Relaxed structures: BaBe2ZnB2O6F2

The amount of N in BaBe2ZnB2O6F2 was varied, by putting it in place of one O atom in cells of 42 and 14 atoms. In each cell the atoms and the lattice relaxed.

BaBe2ZnB2O6F2 (P-3), relaxed in r2SCAN+D3(BJ)-ATM:
{"group": "P-3", "cell": {"a": 4.592, "c": 7.631}, "sites": [["B", "2d", "1/3", "2/3", 0.6721], ["Ba", "1a", 0, 0, 0], ["Be", "2d", "1/3", "2/3", 0.2748], ["F", "2d", "1/3", "2/3", 0.0632], ["O", "6g", 0.0262, 0.3748, 0.6724], ["Zn", "1b", 0, 0, 0.5]]}

N substituting for O in BaBe2ZnB2O6F2 (P-3), 5.56% N, spin-polarized, relaxed in HSE06:
42
Lattice="-0.034 -7.9624 0.0452 6.9217 4.0107 0.0008 -2.2925 -4.0347 7.8468" pbc="T T T"
Ba 2.291 -4.004 0.105
F -0.036 -5.307 0.573
F 4.575 -5.343 0.583
F 2.287 -1.33 0.594
Be -0.013 -5.315 2.191
Be 4.595 -5.309 2.206
Be 2.302 -1.319 2.213
O 5.223 -3.867 2.539
O 0.931 -6.569 2.555
B 2.295 -6.632 2.619
O 3.042 -5.474 2.629
O 0.641 -3.882 2.593
B 0.003 -2.662 2.61
O 3.228 -2.578 2.616
B 4.602 -2.646 2.594
O 0.744 -1.499 2.624
O 5.351 -1.49 2.607
O 2.956 0.107 2.606
O 5.555 1.406 2.589
Zn -0.045 -7.954 3.924
Zn 4.614 0 3.934
Zn 2.313 -3.972 3.952
N -0.775 -6.485 5.123
B 0.035 -5.293 5.245
O -0.607 -4.082 5.201
O -0.969 -9.376 5.338
O 1.646 -8.078 5.328
O 3.851 -6.495 5.322
B 4.583 -5.329 5.315
O 3.925 -4.12 5.305
O 1.562 -2.491 5.266
O 3.681 -1.409 5.317
B 2.307 -1.337 5.282
O 1.394 -5.372 5.381
Be 2.298 -6.666 5.737
Be 0.006 -2.661 5.66
Be 4.574 -2.706 5.715
F 0.004 -2.718 7.282
F 4.635 -2.714 7.322
F 2.301 -6.695 7.36
Ba 4.628 -0.041 7.84
Ba 2.299 -4.037 7.853

N substituting for O in BaBe2ZnB2O6F2 (P-3), 5.56% N, spin-polarized, relaxed in PBEsol:
42
Lattice="-0.0335 -7.9642 0.0355 6.9269 4.0112 0.0058 -2.2932 -4.0269 7.6603" pbc="T T T"
Ba 4.595 0.002 0.016
Ba 2.291 -3.993 0.08
F -0.034 -5.304 0.496
F 4.578 -5.337 0.501
F 2.284 -1.33 0.529
Be -0.01 -5.315 2.112
Be 4.598 -5.306 2.123
Be 2.302 -1.317 2.146
O 0.926 -6.579 2.469
B 2.298 -6.631 2.533
O 3.041 -5.462 2.544
O 0.65 -3.881 2.519
O 5.237 -3.869 2.458
B 0.001 -2.658 2.539
O 3.224 -2.585 2.546
B 4.605 -2.647 2.518
O 5.351 -1.479 2.529
O 2.971 0.107 2.532
O 5.55 1.4 2.515
O 0.738 -1.484 2.565
Zn -0.043 -7.946 3.843
Zn 4.619 0 3.845
Zn 2.312 -3.977 3.854
N -0.772 -6.487 4.993
B 0.03 -5.3 5.125
O -0.62 -4.079 5.103
O -0.96 -9.365 5.219
O 1.64 -8.075 5.21
O 3.861 -6.502 5.205
O 1.403 -5.364 5.249
B 4.588 -5.325 5.2
O 3.921 -4.115 5.192
O 1.57 -2.501 5.164
O 3.694 -1.394 5.202
B 2.312 -1.337 5.174
Be 2.303 -6.659 5.615
Be 0.009 -2.66 5.555
Be 4.589 -2.701 5.596
F 2.303 -6.681 7.234
F 0.006 -2.707 7.173
F 4.635 -2.704 7.206
Ba 4.635 -0.032 7.659

N substituting for O in BaBe2ZnB2O6F2 (P-3), 5.56% N, spin-polarized, relaxed in r2SCAN:
42
Lattice="-0.034 -7.97 0.0382 6.9308 4.0145 0.0036 -2.2959 -4.0324 7.7277" pbc="T T T"
Ba 4.597 0.001 0.021
Ba 2.294 -4 0.08
F -0.032 -5.312 0.524
F 4.581 -5.337 0.532
F 2.288 -1.332 0.549
Be -0.012 -5.319 2.141
Be 4.599 -5.31 2.155
Be 2.303 -1.319 2.168
O 0.929 -6.576 2.508
O 0.642 -3.884 2.547
O 5.231 -3.871 2.497
B 4.606 -2.648 2.546
O 5.557 1.407 2.542
B 2.297 -6.637 2.566
O 3.044 -5.475 2.577
B 0.001 -2.662 2.561
O 3.229 -2.581 2.571
O 0.741 -1.494 2.581
O 5.356 -1.487 2.557
O 2.962 0.107 2.559
Zn -0.046 -7.956 3.868
Zn 2.313 -3.978 3.889
Zn 4.621 0.001 3.875
N -0.773 -6.49 5.055
O -0.611 -4.083 5.134
O 1.647 -8.081 5.248
O 3.859 -6.501 5.243
B 0.034 -5.299 5.173
B 4.59 -5.331 5.238
O 3.93 -4.12 5.229
O 1.566 -2.494 5.197
O 3.69 -1.405 5.239
B 2.312 -1.336 5.211
O -0.966 -9.38 5.256
O 1.4 -5.373 5.293
Be 0.008 -2.662 5.59
Be 4.582 -2.706 5.644
Be 2.304 -6.666 5.657
F 0.005 -2.713 7.21
F 2.304 -6.69 7.277
F 4.629 -2.711 7.252
Ba 4.637 -0.035 7.722

N substituting for O in BaBe2ZnB2O6F2 (P-3), 5.56% N, spin-polarized, relaxed in r2SCAN+D3(BJ)-ATM:
42
Lattice="-0.0333 -7.9595 0.035 6.9216 4.0086 0.0039 -2.2938 -4.024 7.6721" pbc="T T T"
Ba 4.591 0.002 0.019
Ba 2.29 -3.992 0.073
F -0.032 -5.306 0.503
F 4.576 -5.328 0.511
F 2.287 -1.33 0.529
Be -0.012 -5.312 2.117
Be 4.593 -5.303 2.131
Be 2.299 -1.318 2.145
O 0.926 -6.568 2.486
B 2.294 -6.628 2.541
O 0.641 -3.88 2.523
O 5.224 -3.866 2.476
B 0.001 -2.658 2.537
O 3.223 -2.578 2.549
B 4.6 -2.644 2.523
O 5.348 -1.484 2.535
O 2.958 0.106 2.537
O 5.548 1.404 2.52
O 3.04 -5.467 2.552
O 0.74 -1.491 2.557
Zn -0.045 -7.945 3.84
Zn 4.614 0.002 3.847
Zn 2.308 -3.973 3.859
N -0.772 -6.479 5.025
B 0.034 -5.29 5.14
O -0.611 -4.075 5.101
O -0.963 -9.364 5.218
O 1.645 -8.068 5.208
O 3.855 -6.491 5.206
B 4.585 -5.321 5.203
O 3.924 -4.112 5.196
O 1.564 -2.49 5.164
O 3.686 -1.401 5.204
B 2.308 -1.333 5.176
O 1.399 -5.363 5.254
Be 2.301 -6.655 5.618
Be 0.008 -2.656 5.556
Be 4.576 -2.7 5.61
F 2.3 -6.679 7.236
F 0.005 -2.705 7.173
F 4.62 -2.705 7.216
Ba -2.291 -4.041 7.662

N substituting for O in BaBe2ZnB2O6F2 (P-3), 16.7% N, spin-polarized, relaxed in HSE06:
14
Lattice="4.6077 0.0768 0.0375 -2.2366 3.9676 -0.1628 0.0612 -0.2753 8.1162" pbc="T T T"
F 0.059 2.532 0.536
Be 0.108 2.665 2.138
O 3.011 0.155 2.551
B 2.409 1.384 2.619
O 3.162 2.545 2.635
O 1.043 1.464 2.651
Zn 0.104 0.053 3.891
N -0.781 1.28 5.189
O -0.606 3.681 5.238
B 0.028 2.471 5.391
O 1.33 2.363 5.757
Be 2.284 1.08 5.903
F 2.458 0.934 7.517
Ba 2.446 3.639 7.979

N substituting for O in BaBe2ZnB2O6F2 (P-3), 16.7% N, spin-polarized, relaxed in PBEsol:
14
Lattice="4.6254 0.0594 0.0507 -2.261 3.9609 -0.1016 0.0862 -0.1501 7.7686" pbc="T T T"
Ba 2.366 3.95 -0.021
F 0.008 2.584 0.465
Be 0.073 2.642 2.08
O 3.014 0.118 2.491
B 2.384 1.344 2.534
O 1.013 1.402 2.49
O 3.136 2.517 2.592
Zn 0.059 0.005 3.835
N -0.706 1.384 5.015
O -0.573 3.79 5.113
B 0.091 2.578 5.176
O 1.447 2.521 5.395
Be 2.361 1.213 5.68
F 2.438 1.121 7.294

N substituting for O in BaBe2ZnB2O6F2 (P-3), 16.7% N, spin-polarized, relaxed in r2SCAN:
14
Lattice="4.6282 0.0633 0.0459 -2.2589 3.9662 -0.1121 0.0775 -0.1738 7.8477" pbc="T T T"
Ba 2.374 3.948 -0.04
F 0.021 2.581 0.484
Be 0.075 2.646 2.097
O 3.005 0.122 2.52
O 1.016 1.416 2.526
B 2.386 1.35 2.554
O 3.14 2.516 2.597
Zn 0.062 0.009 3.851
N -0.717 1.374 5.074
O -0.571 3.777 5.131
B 0.087 2.568 5.224
O 1.433 2.496 5.455
Be 2.346 1.191 5.729
F 2.43 1.084 7.343

N substituting for O in BaBe2ZnB2O6F2 (P-3), 16.7% N, spin-polarized, relaxed in r2SCAN+D3(BJ)-ATM:
14
Lattice="4.6241 0.0595 0.0441 -2.2602 3.9603 -0.0951 0.0747 -0.1435 7.7633" pbc="T T T"
Ba 2.367 3.949 -0.017
F 0.016 2.588 0.468
Be 0.067 2.639 2.081
O 2.997 0.115 2.5
B 2.375 1.342 2.529
O 1.007 1.405 2.495
O 3.129 2.507 2.573
Zn 0.048 0.001 3.829
N -0.708 1.398 5.036
O -0.568 3.798 5.1
B 0.094 2.592 5.176
O 1.447 2.527 5.374
Be 2.349 1.22 5.676
F 2.415 1.124 7.285
